Relaxed structures: Sr2AlTaO6

In Sr2AlTaO6, a fraction x of the Sr atoms was replaced by Mg. Every composition used one cell of 10 atoms with 2 of these sites, and the atoms and the lattice relaxed.

Mg2AlTaO6 (Fm-3m), unstable to distortion according to a learned potential, relaxed in PBE (VASP):
{"group": "Fm-3m", "cell": {"a": 7.633}, "sites": [["Al", "4b", 0, 0, 0.5], ["Mg", "8c", 0.25, 0.25, 0.25], ["O", "24e", 0, 0, 0.2569], ["Ta", "4a", 0, 0, 0]]}
